Computed properties of SiAsS3 (C2/m)

The starting structure is a calculated one from the Alexandria database (agm003731219).

Method
VASP relaxed the cell in r2SCAN+rVV10, with PBE PAW potentials (Si, S, As), a 500 eV cutoff, Gaussian smearing of 0.02 eV. That geometry also served for G0W0@PBE (VASP). A copy was also relaxed with rev-vdW-DF2 (VASP).

Computing times, on virtual CPUs of a shared Intel Xeon server
Method | k-points | One run
r2SCAN+rVV10 (VASP) | 7×7×3 | 4.7 min on 2 CPUs
rev-vdW-DF2 (VASP) | 7×7×3 | 3.1 min on 1 CPU
TPSS (VASP) | 7×7×3 | 5.1 min on 1 CPU
TASK (VASP) | 7×7×3 | 4.3 min on 1 CPU
B3PW91 (VASP) | 4×4×2 | 2.3 min on 12 CPUs
HSE06 (VASP) | 4×4×2 | 2.3 min on 12 CPUs
G0W0@PBE (VASP) | 4×4×2 | 53 min on 16 CPUs
evGW0@r2SCAN (VASP) | 4×4×2 | 23 min on 16 CPUs
One run is the wall time to compute the 10-atom cell from scratch, at fixed geometry with those k-points, plus any analysis of its bands, orbitals and charges, which differs between methods.

A machine-learned potential finds that this structure, once disturbed, distorts and gains at least 51 meV per atom. The G0W0@PBE gap is rough, as its basis and k-mesh aren't fully converged. The formation energy's elemental references include the S8 molecule. Optical values are for the mean permittivity over polarisations, from direct transitions, broadened by 0.1 eV or more, and lack excitons, local fields and phonons. They have a k-mesh of their own (10×10×4), which can leave them a few per cent off. For G0W0@PBE they come from the transitions of r2SCAN+rVV10, all moved by the difference between the direct gaps, which can jump by a few tenths of an eV where that gap changes its k-point or its bands. The onset of absorption is not the band gap. In tests on known crystals, it was typically 23% too low in PBEsol and 8% too low in r2SCAN.

Structure
The crystal is monoclinic (C2/m). Its primitive cell in fractional coordinates:
a, b, c = 3.458, 6.968, 9.584 Å; α, β, γ = 96.85°, 90°, 104.37°
Si 0.9067 0.8133 0.6904
Si 0.0933 0.1867 0.3096
S 0.9382 0.8764 0.2378
S 0.0618 0.1236 0.7622
S 0.8271 0.6542 0.8672
S 0.1729 0.3458 0.1328
S 0.633 0.2661 0.4418
S 0.367 0.7339 0.5582
As 0.5915 0.1829 0.9565
As 0.4085 0.8171 0.0435

Properties
Property | r2SCAN+rVV10 | G0W0@PBE | rev-vdW-DF2
Band gap (eV) | 1.93 | 2.49 | 1.76
Formation energy (eV/atom) | −0.479 | n/a | −0.473
Volume per atom (Å³) | 22.20 | n/a | 22.11
Onset of strong absorption (10 per μm), in eV | 2.39 | 2.91 | 2.17

In r2SCAN+rVV10 the gap is nearly direct; the valence edge is mainly S p; the conduction edge is mainly As p. The self-consistent evGW0@r2SCAN in the program VASP gives a band gap of 2.59 eV.